Magnetic moments of Eu4OI6 (P63mc)

The starting structure is Materials Project mp-1191507.

Method
VASP relaxed the atoms and the lattice in PBE+U, with PBE PAW potentials (O, I, Eu), a 520 eV cutoff, Gaussian smearing of 0.05 eV, U = 6 eV on Eu f and 3×3×3 k-points along the computed cell's own vectors. The spins are collinear and spin–orbit coupling is left out, so no moment has an orbital part. An atom's moment is the part within a sphere round it, so the atoms' moments needn't add up to the cell's. In a test, a search of spin orders like the one below ended with antiparallel spins for three in four known antiferromagnets, and with parallel ones for seven in eight ferromagnets.

Computing times, on virtual CPUs of a shared Intel Xeon server
Method | k-points | Work | Runs | Total CPU time
PBE+U (VASP) | 3×3×3 | 1 cell of 22 atoms, relaxed | 4 | 16 h
A total includes any relaxation, mostly from another method's geometry, and further runs for band edges, spin states, other properties or references, whose cells and meshes can differ.

The PBE+U formation energy is against the pure elements, each relaxed by the same method. It includes the fitted corrections of Wang et al. (2021) that the Materials Project uses: −0.687 eV for each O and −0.379 eV for each I. In a test on known compounds, such values lay typically 0.05 eV per atom from measured enthalpies, and over 0.18 in one case of ten. It doesn't show whether the crystal is stable against other compounds.

Structure
The crystal is hexagonal, P63mc (No. 186), with a = 10.568 Å, c = 8.146 Å. These and the sites are of the conventional cell, and the computed one has 22 atoms.

Element | Site | Position | Spin moment in PBE+U (μB)
O | 2b | 2/3, 1/3, 0.3930 | −0.08
I | 6c | 0.2743, 0.1371, 0.1113 | −0.03
I | 6c | 0.0719, 0.5360, 0.2921 | −0.02
Eu | 2b | 2/3, 1/3, 0.0978 | 6.74
Eu | 6c | 0.4137, 0.2068, 0.4865 | 6.74

Results
Net spin moment of the 22-atom cell: PBE+U gives 56.00 μB
Formation energy: PBE+U gives −2.154 eV/atom
Volume: PBE+U gives 35.81 Å³ per atom

In PBE+U the state given has parallel spins, and a gap at the computed k-points. Its spins started with sizes of 7 μB on Eu. The crystal was first relaxed from a start with parallel spins, and two other patterns of signs were then tried at that geometry. The first state is the one given. The nearest other had antiparallel spins that cancel, and lay within 1 meV per atom of Eu of it, above or below. So small a difference leaves the true order open. The relaxation kept the symmetry of the atoms and their starting spins. Any distortions of under 0.02 Å were then averaged out.

Experiment
The measured lattice constant a is 10.403 Å at 293 K (Hammerich, 2006; one of 2 reports), while PBE+U gives 10.568 Å. The measured lattice constant c is 7.996 Å at 293 K (Liao and Dronskowski, 2004; one of 2 reports), while PBE+U gives 8.146 Å.